Computed properties of InYAl2N4 (Pm)

This crystal was derived from InGaAl2N4 (Pm; itself made from AlN by substitution) by replacing Ga by Y.

How was it computed?
The geometry is from PBE (Quantum ESPRESSO, 50 Ry cutoff) under symmetry constraints. Single-point runs followed with G0W0@PBE (VASP) and mBJ (VASP). Values from the machine-learned potential PET-OMat-S follow a separate relaxation.

Computing times, on virtual CPUs of a shared server
Method | k-points | One run
PBE (Quantum ESPRESSO) | 5×8×5 | 2.2 min on 2 CPUs
mBJ (VASP) | 5×8×5 | not given
PBE0@PBE (GPAW) | 3×5×3 | not given
G0W0@PBE (VASP) | 3×4×2 | not given
PET-OMat-S | n/a | under 1 s on 1 CPU
One run is the wall time to compute the 8-atom cell from scratch, at fixed geometry with those k-points, plus any analysis of its bands, orbitals and charges, which differs between methods.

The G0W0@PBE gap is rough, as its k-mesh is coarse.

What does the calculation predict?
Property | Method and value
Band gap (eV) | PBE gives 1.09, G0W0@PBE gives 2.03, mBJ gives 2.23
Formation energy (eV/atom) | PBE gives −0.941, PET-OMat-S gives −1.009
Volume per atom (Å³) | PBE gives 13.46, PET-OMat-S gives 13.44
Bulk modulus (GPa) | PET-OMat-S gives 138
Harmonic-mean electron mass (m_e) | PBE gives 0.207, mBJ gives 0.286
Harmonic-mean hole mass (m_e) | PBE gives 1.37, mBJ gives 1.44

In PBE the gap is indirect; the valence edge is mainly N p. The hybrid PBE0@PBE in the program GPAW disagrees on the band gap, giving 2.90 eV.

What is known of its stability?
At 0 K, PET-OMat-S finds no imaginary vibration in a supercell of 32 atoms.

Where are the atoms?
Monoclinic, Pm (No. 6), with a = 5.207 Å, b = 3.384 Å, c = 6.109 Å, β = 90.3°
N 1b (0.075, 1/2, 0.137), 1a (0.590, 0, 0.370), 1a (0.138, 0, 0.702), 1b (0.638, 1/2, 0.791)
Al 1a (0.510, 0, 0.667), 1b (0.001, 1/2, 0.826)
Y 1b (0.518, 1/2, 0.152)
In 1a (0.011, 0, 0.355)

Y has 4 N at 2.18 to 2.31 Å; Al has 4 N at 1.87 to 1.99 Å; In has 4 N at 2.18 to 2.22 Å.